Relaxed structures: Cu2HgGeS4

In Cu2HgGeS4, one Ge atom in 4 was replaced by Cd, Pt or Au. All runs used one cell of 32 atoms, in which the atoms and the lattice relaxed.

Cu2HgGeS4 (I-42m), relaxed in r2SCAN+SOC (our DFT code):
{"group": "I-42m", "cell": {"a": 5.495, "c": 10.508}, "sites": [["Cu", "4d", 0, 0.5, 0.25], ["Ge", "2b", 0, 0, 0.5], ["Hg", "2a", 0, 0, 0], ["S", "8i", 0.2258, 0.2258, 0.6347]]}

Cd substituting for Ge in Cu2HgGeS4 (I-42m), 1 in 4, relaxed in r2SCAN (our DFT code):
{"group": "I-4m2", "cell": {"a": 7.781, "c": 21.409}, "sites": [["Cd", "2a", 0, 0, 0], ["Cu", "16j", 0.2435, 0.2461, 0.3735], ["Ge", "2b", 0, 0, 0.5], ["Ge", "2c", 0, 0.5, 0.25], ["Ge", "2d", 0, 0.5, 0.75], ["Hg", "4e", 0, 0, 0.2415], ["Hg", "4f", 0, 0.5, 0.0082], ["S", "8i", 0, 0.2283, 0.566], ["S", "8i", 0, 0.2403, 0.0761], ["S", "8i", 0, 0.2655, 0.3127], ["S", "8i", 0, 0.2806, 0.8194]]}

Cd substituting for Ge in Cu2HgGeS4 (I-42m), 1 in 4, relaxed in PBEsol (our DFT code):
{"group": "I-4m2", "cell": {"a": 7.701, "c": 21.325}, "sites": [["Cd", "2a", 0, 0, 0], ["Cu", "16j", 0.2441, 0.2463, 0.3734], ["Ge", "2b", 0, 0, 0.5], ["Ge", "2c", 0, 0.5, 0.25], ["Ge", "2d", 0, 0.5, 0.75], ["Hg", "4e", 0, 0, 0.2424], ["Hg", "4f", 0, 0.5, 0.0066], ["S", "8i", 0, 0.2309, 0.567], ["S", "8i", 0, 0.2413, 0.0758], ["S", "8i", 0, 0.2633, 0.3139], ["S", "8i", 0, 0.2777, 0.8204]]}

Cd substituting for Ge in Cu2HgGeS4 (I-42m), 1 in 4, relaxed in vdW-DF3-opt2 (Quantum ESPRESSO):
{"group": "I-4m2", "cell": {"a": 7.784, "c": 21.452}, "sites": [["Cd", "2a", 0, 0, 0], ["Cu", "16j", 0.2438, 0.2461, 0.3735], ["Ge", "2b", 0, 0, 0.5], ["Ge", "2c", 0, 0.5, 0.25], ["Ge", "2d", 0, 0.5, 0.75], ["Hg", "4e", 0, 0, 0.242], ["Hg", "4f", 0, 0.5, 0.0071], ["S", "8i", 0, 0.2298, 0.5671], ["S", "8i", 0, 0.2404, 0.0763], ["S", "8i", 0, 0.2642, 0.3138], ["S", "8i", 0, 0.2791, 0.8205]]}

Cd substituting for Ge in Cu2HgGeS4 (I-42m), 1 in 4, relaxed in r2SCAN+SOC (our DFT code):
{"group": "I-4m2", "cell": {"a": 7.761, "c": 21.456}, "sites": [["Cd", "2a", 0, 0, 0], ["Cu", "16j", 0.2435, 0.2461, 0.3735], ["Ge", "2b", 0, 0, 0.5], ["Ge", "2c", 0, 0.5, 0.25], ["Ge", "2d", 0, 0.5, 0.75], ["Hg", "4e", 0, 0, 0.2418], ["Hg", "4f", 0, 0.5, 0.008], ["S", "8i", 0, 0.2291, 0.5658], ["S", "8i", 0, 0.2411, 0.0758], ["S", "8i", 0, 0.2649, 0.3126], ["S", "8i", 0, 0.2798, 0.8192]]}

Pt substituting for Ge in Cu2HgGeS4 (I-42m), 1 in 4, relaxed in r2SCAN (our DFT code):
{"group": "I-4m2", "cell": {"a": 7.712, "c": 21.397}, "sites": [["Cu", "16j", 0.2456, 0.2467, 0.6253], ["Ge", "2b", 0, 0, 0.5], ["Ge", "2c", 0, 0.5, 0.25], ["Ge", "2d", 0, 0.5, 0.75], ["Hg", "4e", 0, 0, 0.246], ["Hg", "4f", 0, 0.5, 0.0152], ["Pt", "2a", 0, 0, 0], ["S", "8i", 0, 0.2165, 0.0745], ["S", "8i", 0, 0.2326, 0.564], ["S", "8i", 0, 0.2707, 0.3161], ["S", "8i", 0, 0.2774, 0.8175]]}

Pt substituting for Ge in Cu2HgGeS4 (I-42m), 1 in 4, relaxed in PBEsol (our DFT code):
{"group": "I-4m2", "cell": {"a": 7.662, "c": 21.193}, "sites": [["Cu", "16j", 0.2472, 0.2474, 0.6252], ["Ge", "2b", 0, 0, 0.5], ["Ge", "2c", 0, 0.5, 0.25], ["Ge", "2d", 0, 0.5, 0.75], ["Hg", "4e", 0, 0, 0.247], ["Hg", "4f", 0, 0.5, 0.0123], ["Pt", "2a", 0, 0, 0], ["S", "8i", 0, 0.2207, 0.0731], ["S", "8i", 0, 0.2342, 0.5655], ["S", "8i", 0, 0.2688, 0.3173], ["S", "8i", 0, 0.2742, 0.8188]]}

Pt substituting for Ge in Cu2HgGeS4 (I-42m), 1 in 4, relaxed in vdW-DF3-opt2 (Quantum ESPRESSO):
{"group": "I-4m2", "cell": {"a": 7.751, "c": 21.277}, "sites": [["Cu", "16j", 0.2469, 0.2474, 0.6251], ["Ge", "2b", 0, 0, 0.5], ["Ge", "2c", 0, 0.5, 0.25], ["Ge", "2d", 0, 0.5, 0.75], ["Hg", "4e", 0, 0, 0.2468], ["Hg", "4f", 0, 0.5, 0.0129], ["Pt", "2a", 0, 0, 0], ["S", "8i", 0, 0.2192, 0.0736], ["S", "8i", 0, 0.2332, 0.5654], ["S", "8i", 0, 0.27, 0.3175], ["S", "8i", 0, 0.2755, 0.8188]]}

Pt substituting for Ge in Cu2HgGeS4 (I-42m), 1 in 4, relaxed in r2SCAN+SOC (our DFT code):
{"group": "I-4m2", "cell": {"a": 7.703, "c": 21.39}, "sites": [["Cu", "16j", 0.2461, 0.2467, 0.6253], ["Ge", "2b", 0, 0, 0.5], ["Ge", "2c", 0, 0.5, 0.25], ["Ge", "2d", 0, 0.5, 0.75], ["Hg", "4e", 0, 0, 0.2462], ["Hg", "4f", 0, 0.5, 0.0144], ["Pt", "2a", 0, 0, 0], ["S", "8i", 0, 0.2186, 0.0738], ["S", "8i", 0, 0.2329, 0.5641], ["S", "8i", 0, 0.2701, 0.3159], ["S", "8i", 0, 0.2767, 0.8174]]}

Pt substituting for Ge in Cu2HgGeS4 (I-42m), 1 in 4, relaxed in HSE06 (our DFT code):
{"group": "I-4m2", "cell": {"a": 7.701, "c": 21.728}, "sites": [["Cu", "16j", 0.2426, 0.2473, 0.6257], ["Ge", "2b", 0, 0, 0.5], ["Ge", "2c", 0, 0.5, 0.25], ["Ge", "2d", 0, 0.5, 0.75], ["Hg", "4e", 0, 0, 0.2466], ["Hg", "4f", 0, 0.5, 0.0147], ["Pt", "2a", 0, 0, 0], ["S", "8i", 0, 0.2121, 0.0741], ["S", "8i", 0, 0.2331, 0.5618], ["S", "8i", 0, 0.2721, 0.3148], ["S", "8i", 0, 0.2775, 0.8153]]}

Au substituting for Ge in Cu2HgGeS4 (I-42m), 1 in 4, relaxed in r2SCAN (our DFT code):
{"group": "I-4m2", "cell": {"a": 7.764, "c": 21.307}, "sites": [["Au", "2a", 0, 0, 0], ["Cu", "16j", 0.2445, 0.2472, 0.3743], ["Ge", "2b", 0, 0, 0.5], ["Ge", "2c", 0, 0.5, 0.25], ["Ge", "2d", 0, 0.5, 0.75], ["Hg", "4e", 0, 0, 0.2435], ["Hg", "4f", 0, 0.5, 0.0119], ["S", "8i", 0, 0.2303, 0.5652], ["S", "8i", 0, 0.2306, 0.0753], ["S", "8i", 0, 0.268, 0.3143], ["S", "8i", 0, 0.279, 0.8186]]}

Au substituting for Ge in Cu2HgGeS4 (I-42m), 1 in 4, relaxed in PBEsol (our DFT code):
{"group": "I-4m2", "cell": {"a": 7.69, "c": 21.197}, "sites": [["Au", "2a", 0, 0, 0], ["Cu", "16j", 0.2455, 0.2472, 0.3742], ["Ge", "2b", 0, 0, 0.5], ["Ge", "2c", 0, 0.5, 0.25], ["Ge", "2d", 0, 0.5, 0.75], ["Hg", "4e", 0, 0, 0.2447], ["Hg", "4f", 0, 0.5, 0.0102], ["S", "8i", 0, 0.2317, 0.0747], ["S", "8i", 0, 0.2328, 0.5663], ["S", "8i", 0, 0.2661, 0.3156], ["S", "8i", 0, 0.2758, 0.8195]]}

Au substituting for Ge in Cu2HgGeS4 (I-42m), 1 in 4, relaxed in vdW-DF3-opt2 (Quantum ESPRESSO):
{"group": "I-4m2", "cell": {"a": 7.774, "c": 21.32}, "sites": [["Au", "2a", 0, 0, 0], ["Cu", "16j", 0.2451, 0.2469, 0.3743], ["Ge", "2b", 0, 0, 0.5], ["Ge", "2c", 0, 0.5, 0.25], ["Ge", "2d", 0, 0.5, 0.75], ["Hg", "4e", 0, 0, 0.2442], ["Hg", "4f", 0, 0.5, 0.0108], ["S", "8i", 0, 0.231, 0.0753], ["S", "8i", 0, 0.2317, 0.5662], ["S", "8i", 0, 0.2669, 0.3155], ["S", "8i", 0, 0.2774, 0.8197]]}

Au substituting for Ge in Cu2HgGeS4 (I-42m), 1 in 4, relaxed in r2SCAN+SOC (our DFT code):
{"group": "I-4m2", "cell": {"a": 7.743, "c": 21.35}, "sites": [["Au", "2a", 0, 0, 0], ["Cu", "16j", 0.2447, 0.2473, 0.3744], ["Ge", "2b", 0, 0, 0.5], ["Ge", "2c", 0, 0.5, 0.25], ["Ge", "2d", 0, 0.5, 0.75], ["Hg", "4e", 0, 0, 0.2439], ["Hg", "4f", 0, 0.5, 0.0115], ["S", "8i", 0, 0.2309, 0.5651], ["S", "8i", 0, 0.2312, 0.0747], ["S", "8i", 0, 0.2675, 0.3143], ["S", "8i", 0, 0.2781, 0.8185]]}
